Relaxed structures: Cd2SSe

One point defect at a time was put into Cd2SSe: S vacancy (site 1 of 2); Se vacancy (site 1 of 2); Se vacancy (site 2 of 2). The perfect cell has 32 atoms. Its lattice was held, and the atoms relaxed.

Cd2SSe (I212121), relaxed in r2SCAN:
{"group": "I2_12_12_1", "cell": {"a": 6.006, "b": 6.007, "c": 23.997}, "sites": [["Cd", "4a", 0.231, 0.5, 0.75], ["Cd", "4b", 0.25, 0.4918, 0], ["Cd", "8d", 0.2446, 0.0136, 0.125], ["S", "4c", 0, 0.25, 0.0616], ["S", "4c", 0, 0.25, 0.8134], ["Se", "4c", 0, 0.25, 0.3114], ["Se", "4c", 0, 0.25, 0.5636]]}

Cd2SSe (I212121), relaxed in PBEsol:
{"group": "I2_12_12_1", "cell": {"a": 5.953, "b": 5.955, "c": 23.776}, "sites": [["Cd", "4a", 0.2303, 0, 0.25], ["Cd", "4b", 0.25, 0.0083, 0], ["Cd", "8d", 0.2443, 0.486, 0.8749], ["S", "4c", 0, 0.25, 0.1865], ["S", "4c", 0, 0.25, 0.9385], ["Se", "4c", 0, 0.25, 0.4363], ["Se", "4c", 0, 0.25, 0.6887]]}

Cd2SSe (I212121), relaxed in HSE06:
{"group": "I2_12_12_1", "cell": {"a": 6.015, "b": 6.016, "c": 24.031}, "sites": [["Cd", "4a", 0.2318, 0.5, 0.25], ["Cd", "4b", 0.25, 0.4914, 0.5], ["Cd", "8d", 0.2453, 0.0134, 0.625], ["S", "4c", 0, 0.25, 0.3133], ["S", "4c", 0, 0.25, 0.5617], ["Se", "4c", 0, 0.25, 0.0634], ["Se", "4c", 0, 0.25, 0.8116]]}

A neutral S vacancy (site 1 of 2) in Cd2SSe (I212121), 32-atom cell, relaxed in r2SCAN:
31
Lattice="6.0068 6.0058 0 6.0068 -6.0058 0 3.0034 3.0029 -11.9984" pbc="T T T"
Cd 4.501 2.923 -11.989
Se 8.97 4.547 -10.599
Se 8.986 -1.481 -10.473
S 11.987 1.521 -10.495
S 6.005 1.495 -10.449
Cd 4.614 -0.108 -8.98
Cd 10.562 0.03 -8.965
Cd 7.521 2.973 -8.998
Cd 13.357 3.063 -8.974
Se 3.03 1.534 -7.541
S 5.983 4.442 -7.512
S 5.947 -1.593 -7.333
Se 9.153 1.59 -7.345
Cd 7.846 5.592 -6.341
Cd 7.498 -0.021 -6.018
Cd 4.517 3.035 -5.89
Cd 10.928 2.677 -5.473
S 6.01 1.501 -4.514
Se 8.988 -1.471 -4.372
Se 9.086 4.426 -4.425
Cd 7.024 -3.197 -3.278
Cd 10.719 0.37 -3.223
Cd 4.533 0.113 -2.96
Cd 7.347 3.026 -2.967
S 5.964 -1.493 -1.567
Se 2.823 1.598 -1.594
S 5.94 4.665 -1.604
Se 9.003 1.541 -1.517
Cd 7.498 -0.112 -0.065
Cd 4.425 3.184 -0.135
Cd 4.5 -2.879 -0.009

A neutral S vacancy (site 1 of 2) in Cd2SSe (I212121), 32-atom cell, relaxed in PBEsol:
31
Lattice="5.9549 5.9533 0 5.9549 -5.9533 0 2.9775 2.9766 -11.8878" pbc="T T T"
Cd 4.466 2.889 -11.878
Se 8.893 4.508 -10.507
Se 8.908 -1.471 -10.383
S 11.883 1.505 -10.4
S 5.952 1.479 -10.345
Cd 4.572 -0.113 -8.889
Cd 10.47 0.027 -8.884
Cd 7.454 2.953 -8.911
Cd 13.24 3.035 -8.894
Se 3.006 1.524 -7.473
S 5.923 4.401 -7.442
S 5.896 -1.588 -7.257
Se 9.075 1.575 -7.273
Cd 7.768 5.55 -6.278
Cd 7.438 -0.03 -5.959
Cd 4.476 3.01 -5.829
Cd 10.831 2.652 -5.426
S 5.961 1.485 -4.476
Se 9.012 4.38 -4.384
Se 8.912 -1.458 -4.313
Cd 6.96 -3.168 -3.245
Cd 10.647 0.394 -3.207
Cd 4.494 0.114 -2.937
Cd 7.28 3 -2.94
S 5.91 -1.481 -1.555
Se 2.796 1.586 -1.58
S 5.888 4.633 -1.598
Se 8.926 1.525 -1.508
Cd 7.434 -0.115 -0.066
Cd 4.391 3.162 -0.141
Cd 4.456 -2.852 -0.009

A neutral Se vacancy (site 1 of 2) in Cd2SSe (I212121), 32-atom cell, relaxed in r2SCAN:
31
Lattice="6.0068 6.0058 0 6.0068 -6.0058 0 3.0034 3.0029 -11.9984" pbc="T T T"
Cd 7.567 0.185 -11.98
Cd 4.576 2.938 -11.992
Se 9.058 -1.453 -10.49
S 12.028 1.469 -10.507
Se 9.026 4.498 -10.532
S 6.047 1.53 -10.428
Cd 4.645 -0.078 -9.001
Cd 13.423 3.056 -9.021
Cd 10.547 0.094 -8.904
Cd 7.503 3.028 -8.929
Se 3.055 1.521 -7.543
S 6.007 4.531 -7.453
S 6.027 -1.508 -7.437
Se 9.147 1.73 -7.306
Cd 7.23 6.31 -6.176
Cd 7.509 0.063 -6.069
Cd 4.552 3.042 -5.939
Cd 10.362 3.537 -5.519
Se 8.965 -1.498 -4.458
S 5.954 1.441 -4.544
S 11.963 1.572 -4.474
Cd 4.356 -0.504 -3.514
Cd 10.587 0.005 -3.032
Cd 7.477 -3.103 -2.903
Cd 7.119 2.654 -2.737
Se 3.137 1.272 -1.667
S 6.005 -1.495 -1.585
S 5.996 4.511 -1.48
Se 9.057 1.515 -1.445
Cd 4.437 2.995 -0.061
Cd 7.494 -0.148 -0.025

A neutral Se vacancy (site 1 of 2) in Cd2SSe (I212121), 32-atom cell, relaxed in PBEsol:
31
Lattice="5.9549 5.9533 0 5.9549 -5.9533 0 2.9775 2.9766 -11.8878" pbc="T T T"
Cd 7.5 0.183 -11.865
Cd 4.536 2.914 -11.88
Se 8.979 -1.44 -10.388
S 11.923 1.455 -10.413
Se 8.947 4.458 -10.437
S 5.992 1.518 -10.331
Cd 4.605 -0.078 -8.919
Cd 13.302 3.026 -8.938
Cd 10.463 0.094 -8.817
Cd 7.436 3.001 -8.847
Se 3.032 1.511 -7.477
S 5.972 -1.495 -7.364
S 5.957 4.489 -7.382
Se 9.072 1.72 -7.234
Cd 7.18 6.244 -6.111
Cd 7.442 0.066 -6.014
Cd 4.512 3.018 -5.882
Cd 10.28 3.504 -5.473
S 5.896 1.424 -4.5
Se 8.879 -1.485 -4.415
S 11.851 1.563 -4.44
Cd 4.326 -0.493 -3.477
Cd 10.496 0.005 -3.007
Cd 7.407 -3.083 -2.876
Cd 7.066 2.639 -2.717
Se 3.114 1.257 -1.657
S 5.945 -1.484 -1.576
S 5.944 4.477 -1.468
Se 8.981 1.498 -1.428
Cd 4.403 2.972 -0.067
Cd 7.425 -0.151 -0.028

A neutral Se vacancy (site 1 of 2) in Cd2SSe (I212121), 32-atom cell, relaxed in HSE06:
31
Lattice="6.0163 6.015 0 6.0163 -6.015 0 3.0082 3.0075 -12.0154" pbc="T T T"
Cd 7.571 0.171 -11.998
Cd 4.584 2.94 -12.014
Se 9.07 -1.462 -10.511
S 12.047 1.475 -10.514
Se 9.041 4.506 -10.542
S 6.056 1.533 -10.45
Cd 4.645 -0.065 -9.015
Cd 13.448 3.067 -9.033
Cd 10.554 0.093 -8.929
Cd 7.512 3.034 -8.945
S 6.044 -1.491 -7.46
Se 3.049 1.525 -7.549
S 6.006 4.539 -7.473
Se 9.157 1.73 -7.325
Cd 7.217 6.324 -6.203
Cd 7.524 0.069 -6.073
Cd 4.556 3.047 -5.951
Cd 10.406 3.535 -5.535
S 5.973 1.459 -4.554
Se 8.98 -1.499 -4.468
S 11.989 1.558 -4.471
Cd 4.396 -0.499 -3.504
Cd 10.599 -0.001 -3.032
Cd 7.494 -3.11 -2.913
Cd 7.127 2.661 -2.735
Se 3.141 1.281 -1.661
S 6.025 -1.515 -1.57
S 6 4.512 -1.478
Se 9.061 1.509 -1.449
Cd 7.505 -0.151 -0.015
Cd 4.443 3 -0.048

A neutral Se vacancy (site 2 of 2) in Cd2SSe (I212121), 32-atom cell, relaxed in r2SCAN:
31
Lattice="6.0068 6.0058 0 6.0068 -6.0058 0 3.0034 3.0029 -11.9984" pbc="T T T"
Cd 10.528 2.871 -11.899
Cd 4.081 3.323 -11.391
Se 8.994 4.508 -10.514
S 12.03 1.448 -10.434
S 5.899 1.594 -10.421
Cd 7.777 -2.908 -9.261
Cd 10.432 -0.419 -9.301
Cd 4.64 -0.114 -8.975
Cd 7.49 2.978 -8.957
S 6.191 -1.59 -7.598
Se 9.088 1.316 -7.648
Se 3.054 1.478 -7.544
S 5.981 4.462 -7.528
Cd 10.645 2.917 -6.162
Cd 7.438 5.987 -6.065
Cd 7.476 -0.014 -5.987
Cd 4.567 2.993 -5.978
Se 9.053 4.448 -4.575
S 6.026 1.511 -4.463
S 12.032 1.481 -4.536
Se 9.028 -1.514 -4.413
Cd 7.448 -3.093 -2.957
Cd 10.658 0.014 -2.952
Cd 4.493 0.063 -2.998
Cd 7.413 3.077 -2.942
S 6.012 -1.467 -1.522
Se 9.006 1.499 -1.452
Se 2.87 1.406 -1.317
S 6.082 4.643 -1.342
Cd 4.126 -2.49 -0.262
Cd 4.48 3.119 -0.064

A neutral Se vacancy (site 2 of 2) in Cd2SSe (I212121), 32-atom cell, relaxed in PBEsol:
31
Lattice="5.9549 5.9533 0 5.9549 -5.9533 0 2.9775 2.9766 -11.8878" pbc="T T T"
Cd 10.434 2.842 -11.786
Cd 4.046 3.286 -11.285
Se 8.913 4.474 -10.421
S 11.925 1.436 -10.331
S 5.843 1.584 -10.326
Cd 7.721 -2.877 -9.183
Cd 10.343 -0.419 -9.216
Cd 4.606 -0.117 -8.893
Cd 7.424 2.953 -8.878
Se 9.011 1.304 -7.582
S 6.146 -1.577 -7.531
Se 3.03 1.463 -7.478
S 5.928 4.421 -7.458
Cd 10.556 2.895 -6.11
Cd 7.372 5.935 -6.01
Cd 7.408 -0.009 -5.931
Cd 4.528 2.963 -5.922
S 11.928 1.47 -4.497
Se 8.975 4.41 -4.535
Se 8.948 -1.5 -4.373
S 5.972 1.498 -4.416
Cd 4.452 0.059 -2.965
Cd 7.383 -3.068 -2.929
Cd 10.566 0.016 -2.928
Cd 7.349 3.053 -2.911
S 5.963 -1.455 -1.509
Se 8.923 1.481 -1.44
Se 2.839 1.391 -1.294
S 6.03 4.611 -1.326
Cd 4.096 -2.477 -0.255
Cd 4.436 3.101 -0.066
